Relaxed structures: YScCoNi

In YScCoNi, every Sc atom was replaced by Ti or Hf. Each began in the structure of YScCoNi, and the atoms and the lattice relaxed within its symmetry.

YTiCoNi (Pmc21), held on the lattice of YScCoNi, relaxed in PBE (VASP) (doubtful: the result may have an error that comes from the set-up or the analysis):
{"group": "Pmc2_1", "cell": {"a": 3.911, "b": 5.399, "c": 6.951}, "sites": [["Co", "2a", 0, 0.2966, 0.0282], ["Ni", "2b", 0.5, 0.0685, 0.9609], ["Ti", "2a", 0, 0.0839, 0.6915], ["Y", "2b", 0.5, 0.408, 0.3194]]}
